Relaxed structures: Ca2ScVO6

In Ca2ScVO6, every V atom was replaced by P, As, Nb or Sb. Each began in the structure of Ca2ScVO6, and the atoms and the lattice relaxed within its symmetry.

Ca2ScNbO6 (I4/m), unstable to distortion according to a learned potential, relaxed in PBEsol (VASP):
{"group": "I4/m", "cell": {"a": 5.514, "c": 8.027}, "sites": [["Ca", "4d", 0, 0.5, 0.25], ["Nb", "2b", 0, 0, 0.5], ["O", "4e", 0, 0, 0.2549], ["O", "8h", 0.1709, 0.3155, 0.5], ["Sc", "2a", 0, 0, 0]]}

Ca2ScSbO6 (I4/m), held on the lattice of Ca2ScVO6, relaxed in PBEsol (VASP):
{"group": "I4/m", "cell": {"a": 5.38, "c": 7.837}, "sites": [["Ca", "4d", 0, 0.5, 0.25], ["O", "4e", 0, 0, 0.2534], ["O", "8h", 0.1708, 0.3189, 0.5], ["Sb", "2b", 0, 0, 0.5], ["Sc", "2a", 0, 0, 0]]}
